Relaxed structures from a DFT study of interstitial As in BN (F-43m)

They can include metastable forms and reference structures, such as a clean host or a free molecule. Learned potentials proposed many of the starting structures, and made any amorphous part.

A periodic cell (AsB64N64, charge +1), relaxed in r2SCAN with forces of up to 0.22 eV/Å left:
129
Lattice="-7.2194 0 7.2194 0 7.2194 7.2194 -7.2194 7.2194 0" pbc="T T T"
B -3.608 1.833 1.826
B -5.4 3.646 1.839
B -7.196 5.441 1.84
B -9.008 7.23 1.819
N -2.694 2.707 2.709
N -4.493 4.505 2.709
N -6.285 6.34 2.747
N -8.111 8.134 2.714
B -5.4 1.812 3.627
B -7.201 3.607 3.624
B -3.588 3.591 3.609
B -8.985 5.441 3.63
B -5.388 5.369 3.605
B -10.806 7.233 3.629
B -3.596 7.207 3.635
B -7.196 7.253 3.629
B -9.015 9.034 3.618
N -6.378 8.347 4.435
N -4.489 2.701 4.522
N -6.3 4.488 4.524
N -2.651 4.454 4.496
N -4.41 6.131 4.467
N -8.075 6.34 4.539
N -9.901 8.131 4.525
N -8.131 9.965 4.517
B -7.2 1.813 5.426
B -8.986 3.646 5.426
B -5.395 3.583 5.432
B -3.521 5.286 5.369
B -10.8 5.445 5.428
B -7.224 5.363 5.44
B -12.614 7.235 5.431
B -8.992 7.233 5.431
B -5.442 7.977 5.386
B -10.805 9.024 5.433
B -7.266 9.133 5.432
B -9.001 10.825 5.428
B -5.174 6.579 5.677
N -2.531 6.198 6.225
N -6.302 2.701 6.335
N -8.118 4.502 6.332
N -9.899 6.337 6.333
N -11.709 8.13 6.334
N -8.08 8.134 6.322
N -4.551 8.685 6.258
N -9.893 9.919 6.337
N -6.359 10.039 6.341
N -8.096 11.74 6.332
N -4.473 4.451 6.352
N -6.367 6.112 6.424
As -3.848 7.136 6.985
B -9.001 1.835 7.218
B -7.218 3.59 7.24
B -10.803 3.665 7.242
B -12.617 5.445 7.244
B -9.004 5.428 7.235
B -14.417 7.233 7.238
B -10.805 7.233 7.239
B -7.192 7.198 7.231
B -12.612 9.025 7.24
B -8.995 9.028 7.244
B -7.223 10.885 7.25
B -8.956 12.611 7.246
B -5.46 5.28 7.31
B -5.446 9.236 7.282
B -10.795 10.801 7.25
N -8.117 2.706 8.131
N -9.905 4.539 8.14
N -11.71 6.337 8.144
N -8.103 6.327 8.142
N -13.519 8.132 8.141
N -9.9 8.13 8.142
N -6.273 8.136 8.108
N -2.689 8.168 8.138
N -11.706 9.919 8.149
N -8.1 9.944 8.141
N -9.901 11.737 8.142
N -8.101 13.553 8.14
N -6.328 4.45 8.177
N -4.5 10.004 8.174
N -6.303 11.77 8.151
N -4.597 6.195 8.299
B -9.013 3.619 9.033
B -10.812 5.429 9.042
B -7.216 5.414 9.047
B -9.004 7.228 9.043
B -14.428 9.035 9.03
B -10.8 9.029 9.049
B -7.202 9.039 9.039
B -12.618 10.825 9.045
B -8.995 10.84 9.049
B -12.614 7.235 9.051
B -5.431 7.225 9.091
B -10.798 12.61 9.092
N -8.112 4.522 9.933
N -9.906 6.329 9.944
N -8.103 8.135 9.938
N -4.498 8.13 9.941
N -9.9 9.944 9.941
N -6.299 9.934 9.938
N -13.528 9.967 9.911
N -11.71 11.741 9.948
N -8.095 11.748 9.947
N -9.902 13.552 9.944
N -6.322 6.33 9.953
N -11.72 8.137 9.959
B -7.212 3.639 10.833
B -9 5.415 10.83
B -7.203 7.232 10.842
B -9.004 9.04 10.841
B -12.613 9.138 10.775
B -10.794 10.887 10.82
B -12.617 12.656 10.847
N -8.091 6.33 11.722
N -6.3 8.131 11.744
N -8.104 9.934 11.742
N -11.702 10.043 11.68
N -13.528 11.767 11.735
N -9.891 11.771 11.739
N -11.712 13.555 11.743
N -9.93 8.142 11.766
B -8.955 7.228 12.613
B -10.757 9.245 12.593
B -12.626 10.907 12.637
B -14.418 12.656 12.647
N -8.104 8.13 13.546
N -9.868 10.008 13.543
N -11.711 11.769 13.551
N -13.519 13.555 13.551

A periodic cell (AsB64N64, charge +3), relaxed in r2SCAN with forces of up to 0.13 eV/Å left:
129
Lattice="-7.2194 0 7.2194 0 7.2194 7.2194 -7.2194 7.2194 0" pbc="T T T"
B -1.862 0.105 1.816
B -3.61 1.813 1.803
B -5.318 3.56 1.816
N -2.71 2.713 2.7
N -4.5 4.51 2.7
N -6.297 6.345 2.721
N -8.132 8.141 2.7
B -3.623 0.016 3.614
B -5.407 1.8 3.614
B -1.816 1.815 3.603
B -3.607 3.606 3.603
B -5.403 5.399 3.615
B -7.242 7.239 3.615
B -7.203 3.561 3.702
B -9.081 5.439 3.702
N -4.516 2.709 4.501
N -6.317 4.51 4.516
N -2.713 4.514 4.497
N -8.131 6.325 4.516
N -4.523 6.314 4.493
N -9.933 8.125 4.501
N -6.328 8.119 4.493
N -8.127 9.928 4.497
B -5.407 0.016 5.397
B -7.217 1.813 5.409
B -3.627 1.795 5.393
B -9.031 3.611 5.428
B -5.417 3.606 5.412
B -1.842 3.58 5.354
B -10.829 5.425 5.409
B -7.224 5.418 5.424
B -3.638 5.409 5.381
B -9.035 7.225 5.412
B -5.428 7.215 5.402
B -7.232 9.004 5.381
N -6.318 2.713 6.308
N -8.126 4.516 6.31
N -4.52 4.515 6.303
N -9.928 6.324 6.308
N -6.321 6.321 6.311
N -2.759 6.361 6.258
N -11.736 8.125 6.304
N -8.126 8.122 6.303
N -4.521 8.121 6.299
N -9.944 9.917 6.293
N -6.281 9.884 6.259
N -8.149 11.71 6.282
B -1.885 5.649 7.14
B -6.994 10.759 7.138
B -7.205 0.106 7.157
B -9.032 1.833 7.207
B -5.417 1.815 7.203
B -10.809 3.611 7.207
B -7.222 3.616 7.213
B -3.665 3.581 7.176
B -12.536 5.437 7.157
B -9.025 5.42 7.213
B -5.427 5.416 7.213
B -10.827 7.225 7.204
B -7.226 7.215 7.213
B -3.646 7.254 7.214
B -9.06 8.977 7.177
B -5.388 8.996 7.213
B -8.519 11.342 7.717
N -6.088 11.623 8
N -8.239 13.773 7.999
N -8.126 2.716 8.111
N -9.926 4.516 8.111
N -6.32 4.518 8.112
N -11.72 6.324 8.105
N -8.123 6.322 8.113
N -4.512 6.322 8.113
N -13.537 8.141 8.105
N -9.932 8.122 8.109
N -6.319 8.13 8.113
N -2.739 8.157 8.109
N -11.739 9.929 8.109
N -8.148 9.906 8.087
N -4.486 9.903 8.109
N -9.955 11.713 8.087
As -7.369 12.493 8.866
B -7.224 1.827 9.014
B -9.025 3.617 9.016
B -5.426 3.618 9.012
B -10.815 5.417 9.014
B -7.223 5.419 9.015
B -12.622 7.239 8.997
B -9.024 7.215 9.012
B -5.419 7.223 9.028
B -10.856 9.005 9.006
B -3.643 5.458 9.054
B -7.185 8.999 9.053
B -9.099 10.764 9.242
N -8.124 4.518 9.917
N -9.925 6.321 9.915
N -6.319 6.323 9.918
N -11.743 8.119 9.907
N -8.123 8.13 9.917
N -4.515 8.127 9.92
N -13.54 9.936 9.915
N -6.318 9.939 9.919
N -11.731 11.739 9.916
N -9.923 13.544 9.919
N -9.976 9.886 9.953
N -8.235 11.627 10.148
B -7.226 3.617 10.811
B -9.025 5.416 10.811
B -5.419 5.431 10.82
B -10.836 7.215 10.81
B -7.211 7.223 10.82
B -12.647 9.025 10.81
B -9.024 8.998 10.849
B -10.864 10.837 10.849
N -8.123 6.322 11.724
N -9.937 8.121 11.714
N -6.317 8.126 11.722
N -11.74 9.924 11.714
N -13.539 11.739 11.724
N -11.735 13.544 11.721
N -8.127 9.904 11.75
N -9.957 11.735 11.75
B -7.186 5.456 12.597
B -9.025 7.254 12.592
B -10.833 9.028 12.623
B -12.607 10.836 12.593
N -8.128 8.156 13.498
N -9.932 9.93 13.523
N -11.705 11.734 13.498
N -13.538 13.543 13.534

A periodic cell (AsB64N64, charge -2, net moment 1 μB), relaxed in r2SCAN with forces of up to 0.26 eV/Å left:
129
Lattice="-7.2194 0 7.2194 0 7.2194 7.2194 -7.2194 7.2194 0" pbc="T T T"
B -5.412 5.421 0.02
B -3.613 1.818 1.827
B -5.406 3.634 1.841
B -1.828 3.598 1.838
B -7.198 5.428 1.842
B -3.608 5.42 1.844
B -9.016 7.219 1.828
B -5.413 7.224 1.844
B -7.232 9.006 1.838
N -2.716 2.704 2.729
N -4.509 4.524 2.74
N -6.308 6.324 2.74
N -8.129 8.117 2.729
B -5.413 1.833 3.646
B -7.212 3.62 3.624
B -9 5.42 3.646
B -1.826 5.401 3.65
B -10.824 7.227 3.632
B -3.607 7.225 3.644
B -9.029 9.024 3.628
B -7.231 10.82 3.631
B -3.597 3.63 3.654
B -5.404 5.43 3.651
B -7.202 7.236 3.654
B -5.434 9.008 3.65
N -4.517 2.701 4.529
N -6.326 4.507 4.526
N -2.692 4.494 4.537
N -8.131 6.316 4.53
N -4.506 6.326 4.507
N -9.93 8.122 4.531
N -6.341 8.142 4.535
N -8.128 9.925 4.534
B -7.207 1.809 5.432
B -9.025 3.624 5.433
B -5.433 3.562 5.421
B -1.814 3.621 5.426
B -10.824 5.416 5.432
B -7.269 5.402 5.421
B -12.636 7.228 5.432
B -9.027 7.222 5.436
B -10.829 9.026 5.436
B -7.21 9.019 5.425
B -3.697 5.547 5.642
B -5.28 7.132 5.647
N -6.341 2.676 6.33
N -4.596 4.367 6.329
N -8.157 4.491 6.33
N -6.464 6.238 6.33
N -9.932 6.319 6.335
N -2.373 6.359 6.256
N -11.733 8.121 6.335
N -8.134 8.123 6.334
N -4.475 8.457 6.256
N -9.929 9.918 6.335
N -6.328 9.965 6.324
N -8.086 11.724 6.324
N -4.296 6.532 6.657
B -3.323 7.505 6.884
B -7.302 3.53 7.238
B -10.818 3.632 7.238
B -5.719 5.115 7.151
B -9.039 5.405 7.239
B -14.419 7.234 7.238
B -10.829 7.223 7.242
B -7.251 7.206 7.231
B -12.647 9.015 7.239
B -9.028 9.024 7.231
B -1.811 9.024 7.219
B -5.396 9.116 7.213
B -10.845 10.801 7.231
B -7.209 10.842 7.224
B -8.936 12.657 7.214
N -8.168 2.664 8.144
N -9.932 4.52 8.149
N -11.73 6.322 8.145
N -13.532 8.121 8.149
N -9.93 8.123 8.142
N -2.706 8.128 8.146
N -6.359 8.188 8.119
N -8.116 9.935 8.128
N -9.862 11.693 8.119
N -6.308 11.744 8.144
N -6.479 4.355 8.17
As -4.675 6.154 8.242
N -8.143 6.311 8.153
N -11.74 9.91 8.154
N -4.509 9.968 8.159
N -8.083 13.544 8.159
B -7.235 9.057 9.028
B -8.996 10.816 9.028
B -7.272 5.378 9.06
B -9.033 7.22 9.055
B -10.832 9.021 9.055
B -12.675 10.78 9.061
B -5.565 7.418 9.165
B -10.628 12.486 9.167
N -8.121 8.134 9.931
N -9.918 9.932 9.931
N -6.317 9.944 9.942
N -8.107 11.735 9.943
N -8.148 4.498 9.957
N -9.927 6.321 9.953
N -6.364 6.323 9.974
N -11.731 8.125 9.953
N -4.527 8.178 9.985
N -13.554 9.905 9.957
N -11.727 11.689 9.976
N -9.873 13.526 9.986
B -7.225 7.222 10.843
B -9.021 9.032 10.831
B -10.828 10.826 10.845
B -12.64 12.631 10.852
N -8.076 6.323 11.702
N -9.902 8.15 11.723
N -6.313 8.129 11.743
N -8.116 9.936 11.738
N -11.729 9.974 11.703
N -13.535 11.736 11.739
N -9.923 11.738 11.744
N -11.731 13.54 11.743
B -8.902 7.243 12.595
B -10.81 9.148 12.595
B -12.637 10.845 12.64
B -14.425 12.635 12.64
N -8.073 8.152 13.54
N -9.902 9.978 13.541
N -11.73 11.743 13.549
N -13.528 13.541 13.549

A periodic cell (AsB64N64, charge +4, net moment 1 μB), relaxed in r2SCAN:
129
Lattice="-7.2194 0 7.2194 0 7.2194 7.2194 -7.2194 7.2194 0" pbc="T T T"
B -1.871 0.098 1.826
B -3.61 1.812 1.806
B -5.325 3.551 1.825
N -2.711 2.712 2.698
N -4.506 4.511 2.699
N -8.131 8.137 2.7
N -6.259 6.383 2.76
B -3.628 0.018 3.616
B -5.405 1.794 3.616
B -1.821 1.815 3.601
B -3.608 3.601 3.601
B -5.377 5.396 3.642
B -7.246 7.264 3.641
B -7.194 3.553 3.693
B -9.088 5.448 3.693
N -4.519 2.707 4.499
N -6.317 4.512 4.511
N -2.714 4.514 4.495
N -8.13 6.324 4.512
N -4.513 6.317 4.503
N -9.935 8.124 4.5
N -6.325 8.128 4.503
N -8.128 9.928 4.496
B -1.854 3.568 5.334
B -5.406 0.017 5.393
B -7.215 1.813 5.409
B -3.634 1.789 5.386
B -9.028 3.614 5.428
B -5.419 3.602 5.411
B -10.829 5.428 5.409
B -7.224 5.417 5.426
B -3.632 5.409 5.386
B -9.04 7.223 5.411
B -5.424 7.218 5.41
B -7.232 9.01 5.386
N -6.319 2.712 6.307
N -8.125 4.517 6.309
N -4.521 4.514 6.302
N -9.93 6.323 6.307
N -6.32 6.322 6.31
N -2.753 6.359 6.265
N -11.738 8.123 6.303
N -8.127 8.121 6.302
N -4.518 8.124 6.303
N -9.949 9.912 6.287
N -6.282 9.89 6.265
N -8.15 11.71 6.291
B -7.196 0.098 7.15
B -12.544 5.445 7.149
B -1.89 5.636 7.139
B -7.009 10.753 7.138
B -9.029 1.833 7.209
B -5.418 1.815 7.199
B -10.809 3.613 7.209
B -7.223 3.618 7.214
B -3.684 3.57 7.164
B -9.024 5.419 7.214
B -5.431 5.415 7.215
B -10.828 7.223 7.199
B -7.227 7.212 7.215
B -3.645 7.254 7.216
B -9.072 8.958 7.165
B -5.388 8.997 7.215
B -8.612 11.253 7.622
N -6.147 11.628 8.009
N -8.233 13.716 8.008
N -8.125 2.715 8.111
N -9.927 4.516 8.111
N -6.32 4.518 8.112
N -11.725 6.323 8.107
N -8.124 6.322 8.112
N -4.513 6.322 8.113
N -13.537 8.136 8.106
N -9.933 8.121 8.108
N -6.32 8.13 8.114
N -2.732 8.15 8.11
N -11.74 9.929 8.108
N -8.149 9.918 8.086
N -4.492 9.91 8.11
N -9.945 11.713 8.085
B -7.225 1.83 9.014
B -9.024 3.618 9.015
B -5.429 3.619 9.011
B -10.812 5.417 9.014
B -7.224 5.418 9.014
B -9.023 7.212 9.011
B -5.421 7.221 9.029
B -12.597 7.265 8.994
B -10.85 9.011 9.005
As -7.275 12.586 8.958
B -3.659 5.466 9.062
B -7.176 8.983 9.062
B -9.099 10.76 9.227
N -8.124 4.518 9.916
N -9.925 6.322 9.915
N -6.32 6.322 9.917
N -11.733 8.129 9.91
N -8.122 8.13 9.915
N -4.517 8.125 9.919
N -13.539 9.936 9.915
N -6.318 9.931 9.919
N -11.731 11.739 9.915
N -9.929 13.543 9.919
N -9.969 9.893 9.951
N -8.226 11.634 10.086
B -7.227 3.619 10.808
B -9.023 5.415 10.808
B -5.421 5.431 10.819
B -10.827 7.218 10.813
B -7.211 7.221 10.819
B -12.643 9.034 10.813
B -9.022 8.999 10.848
B -10.861 10.84 10.848
N -8.123 6.32 11.725
N -9.933 8.124 11.717
N -6.318 8.125 11.721
N -11.737 9.929 11.717
N -8.125 9.911 11.743
N -13.541 11.738 11.724
N -9.95 11.737 11.743
N -11.736 13.543 11.721
B -7.179 5.463 12.582
B -9.023 7.254 12.594
B -10.83 9.031 12.625
B -12.608 10.838 12.594
N -8.126 8.15 13.505
N -9.93 9.931 13.525
N -11.711 11.735 13.505
N -13.539 13.541 13.529

A periodic cell (AsB140N140, charge -1), relaxed in r2SCAN with forces of up to 0.11 eV/Å left:
281
Lattice="0 -10.829 -7.2194 10.829 7.2194 0 7.2194 0 10.829" pbc="T T T"
B 10.82 -3.602 -7.208
N 0.898 -9.921 -6.31
N 2.708 -8.116 -6.309
N 9.919 -4.509 -6.311
B 3.612 -9.02 -5.413
B 1.807 -7.215 -5.406
B 5.426 -7.225 -5.414
B 7.213 -5.414 -5.41
B 9.017 -3.608 -5.41
B 10.824 -1.801 -5.409
N 2.706 -9.924 -4.515
N 0.9 -8.12 -4.509
N 4.519 -8.124 -4.513
N 2.716 -6.328 -4.499
N 6.326 -6.326 -4.508
N 4.53 -4.53 -4.485
N 8.121 -4.516 -4.51
N 6.318 -2.711 -4.497
N 9.923 -2.707 -4.51
B 1.806 -9.023 -3.612
B 3.618 -7.226 -3.607
B 7.23 -7.232 -3.613
B 1.807 -5.445 -3.571
B 5.428 -5.427 -3.602
B 9.025 -5.423 -3.613
B 7.22 -3.616 -3.605
B 10.828 -3.613 -3.613
B 5.449 -1.804 -3.558
B 9.019 -1.807 -3.608
B 10.825 -0.003 -3.605
B 3.649 -3.657 -3.507
N 2.708 -8.123 -2.711
N 6.33 -8.133 -2.71
N 4.523 -6.33 -2.702
N 8.128 -6.329 -2.711
N 2.718 -4.553 -2.655
N 6.328 -4.523 -2.7
N 9.929 -4.521 -2.714
N 4.546 -2.721 -2.652
N 8.125 -2.713 -2.706
N 11.733 -2.711 -2.716
N 6.34 -0.901 -2.676
N 9.924 -0.906 -2.71
N 8.119 0.907 -2.709
N 11.73 0.885 -2.692
B 3.613 -9.019 -1.815
B 5.428 -7.23 -1.809
B 3.619 -5.438 -1.784
B 7.227 -5.427 -1.808
B 10.834 -5.427 -1.817
B 1.803 -3.621 -1.786
B 5.432 -3.62 -1.782
B 9.028 -3.619 -1.812
B 12.64 -3.615 -1.818
B 3.613 -1.806 -1.788
B 7.231 -1.806 -1.795
B 10.832 -1.81 -1.813
B 5.418 0.007 -1.795
B 9.024 0.004 -1.811
B 12.638 -0.009 -1.803
B 7.215 1.813 -1.812
B 10.827 1.807 -1.806
N 4.521 -8.121 -0.911
N 8.122 -8.127 -0.898
N 2.717 -6.329 -0.9
N 6.322 -6.327 -0.905
N 9.932 -6.335 -0.918
N 4.519 -4.524 -0.892
N 8.128 -4.527 -0.914
N 11.739 -4.524 -0.922
N 2.703 -2.708 -0.896
N 6.326 -2.713 -0.897
N 9.933 -2.717 -0.918
N 13.547 -2.71 -0.923
N 0.894 -0.894 -0.887
N 4.507 -0.897 -0.901
N 8.128 -0.9 -0.908
N 11.74 -0.909 -0.918
N 6.315 0.913 -0.909
N 9.927 0.911 -0.919
N 8.115 2.723 -0.917
N 11.729 2.71 -0.904
N 9.914 4.526 -0.9
B 5.409 -9.018 0.005
B 3.627 -7.225 -0.012
B 7.219 -7.231 -0.004
B 5.419 -5.423 0
B 9.03 -5.44 -0.022
B 12.636 -5.418 -0.006
B 3.605 -3.613 -0.004
B 7.223 -3.621 -0.012
B 10.842 -3.626 -0.028
B 14.435 -3.608 -0.001
B 1.802 -1.8 0.003
B 5.402 -1.803 -0.015
B 9.032 -1.807 -0.019
B 12.658 -1.812 -0.03
B 3.609 0.007 0.004
B 7.214 0.012 -0.022
B 10.84 0.007 -0.026
B 5.416 1.811 0
B 9.021 1.83 -0.031
B 12.639 1.806 -0.013
B 7.216 3.616 -0.002
B 10.825 3.628 -0.014
B 9.012 5.421 0.007
N 11.768 -2.721 0.846
N 8.117 0.939 0.846
N 6.309 -8.119 0.912
N 4.517 -6.32 0.901
N 8.121 -6.336 0.888
N 11.736 -6.319 0.899
N 2.708 -4.512 0.896
N 6.315 -4.522 0.892
N 9.934 -4.548 0.857
N 13.536 -4.514 0.9
N 4.495 -2.708 0.884
N 8.119 -2.721 0.867
N 15.332 -2.706 0.91
N 2.705 -0.896 0.903
N 6.29 -0.897 0.86
N 9.943 -0.894 0.855
N 13.571 -0.905 0.864
N 4.511 0.91 0.903
N 11.748 0.916 0.862
N 6.32 2.709 0.899
N 9.927 2.745 0.861
N 8.114 4.517 0.904
N 11.731 4.521 0.899
B 9.038 -3.649 1.735
B 7.187 -1.796 1.735
B 10.889 -1.818 1.717
B 12.681 0.002 1.743
B 9.018 0.056 1.715
B 10.835 1.852 1.74
B 7.21 -9.004 1.837
B 5.408 -7.222 1.81
B 9.026 -7.208 1.819
B 3.61 -5.415 1.801
B 7.221 -5.441 1.782
B 10.832 -5.417 1.798
B 5.391 -3.609 1.778
B 12.639 -3.611 1.796
B 16.217 -3.603 1.836
B 3.608 -1.802 1.798
B 14.435 -1.805 1.803
B 1.802 0.003 1.805
B 5.416 0.003 1.795
B 7.224 1.811 1.792
B 9.024 3.612 1.796
B 12.637 3.614 1.798
B 10.826 5.415 1.804
N 9.985 -2.769 2.527
N 8.066 -0.848 2.525
N 11.824 -0.886 2.581
N 9.949 0.994 2.578
N 6.302 -9.916 2.73
N 8.117 -8.105 2.73
N 6.308 -6.326 2.708
N 9.932 -6.312 2.715
N 8.119 -4.561 2.655
N 4.503 -4.516 2.7
N 11.737 -4.511 2.702
N 15.319 -4.506 2.728
N 6.27 -2.711 2.65
N 13.527 -2.707 2.71
N 4.509 -0.896 2.699
N 15.331 -0.905 2.713
N 6.322 0.908 2.696
N 13.542 0.905 2.693
N 8.127 2.7 2.701
N 11.739 2.717 2.689
N 9.927 4.509 2.703
N 13.539 4.515 2.701
N 11.73 6.317 2.705
B 9.138 -1.694 3.194
B 10.909 0.077 3.399
B 7.106 -3.722 3.494
B 9.021 -9.013 3.622
B 7.213 -7.211 3.621
B 10.834 -7.215 3.617
B 5.387 -5.437 3.614
B 9.029 -5.416 3.615
B 12.631 -5.41 3.613
B 10.827 -3.594 3.598
B 14.42 -3.604 3.621
B 5.409 -1.8 3.604
B 12.608 -1.784 3.599
B 16.231 -1.8 3.623
B 3.61 0.004 3.603
B 7.238 -0.003 3.593
B 14.422 -0.006 3.611
B 5.423 1.804 3.603
B 9.051 1.78 3.592
B 12.631 1.801 3.604
B 10.832 3.6 3.6
B 14.438 3.608 3.605
B 12.636 5.411 3.603
N 9.997 -0.833 3.862
N 8.121 -6.311 4.523
N 11.75 -6.331 4.519
N 6.271 -4.554 4.508
N 9.983 -4.56 4.53
N 13.524 -4.507 4.523
N 4.511 -2.705 4.51
N 11.693 -2.68 4.534
N 15.33 -2.704 4.523
As 8.216 -2.615 4.506
N 13.521 -0.906 4.514
N 17.139 -0.898 4.523
N 6.267 -0.847 4.521
N 4.501 0.919 4.504
N 8.153 0.864 4.527
N 11.719 0.888 4.494
N 15.32 0.888 4.515
N 9.931 2.693 4.504
N 13.534 2.706 4.508
N 11.734 4.505 4.502
N 13.538 6.315 4.502
N 9.852 -0.976 5.164
B 7.217 -5.417 5.424
B 10.863 -5.44 5.422
B 5.405 -3.608 5.418
B 12.618 -3.601 5.425
B 14.424 -1.805 5.422
B 5.389 0.033 5.414
B 12.615 -0.018 5.423
B 16.233 -0.001 5.421
B 7.232 1.786 5.416
B 10.813 1.787 5.419
B 14.427 1.8 5.417
B 9.028 3.59 5.407
B 12.632 3.603 5.411
B 14.438 5.416 5.412
B 9.19 -3.739 5.588
B 10.844 -1.849 5.643
B 7.087 -1.636 5.585
B 8.979 0.017 5.64
N 15.334 -0.903 6.323
N 6.301 0.918 6.338
N 13.528 0.901 6.32
N 17.14 0.901 6.323
N 11.731 2.703 6.315
N 15.332 2.707 6.319
N 13.535 4.51 6.312
N 15.329 6.324 6.322
N 8.13 -4.556 6.375
N 6.266 -2.693 6.371
N 11.796 -0.908 6.42
N 9.92 0.97 6.417
N 9.992 -2.802 6.508
N 8.024 -0.833 6.506
B 7.214 -3.607 7.239
B 14.436 0.001 7.225
B 12.63 1.805 7.221
B 16.239 1.809 7.221
B 10.831 3.607 7.22
B 14.43 3.61 7.22
B 9.005 -1.816 7.299
B 7.169 0.044 7.322
B 10.84 0.016 7.265
B 9.025 1.841 7.27
B 16.208 5.42 7.255
N 11.737 0.916 8.148
N 13.531 2.711 8.12
N 17.139 2.711 8.127
N 15.316 4.518 8.137
N 8.104 -2.714 8.161
N 6.271 -0.886 8.177
N 9.924 -0.895 8.158
N 8.106 0.941 8.181
N 9.929 2.733 8.154
B 7.199 -1.794 9.046
B 9.017 0.016 9.05
B 10.831 1.817 9.042
B 12.633 3.613 9.026
B 16.233 3.621 9.023
B 14.425 5.418 9.035
N 9.925 0.915 9.944
N 11.733 2.715 9.935
N 13.529 4.516 9.932
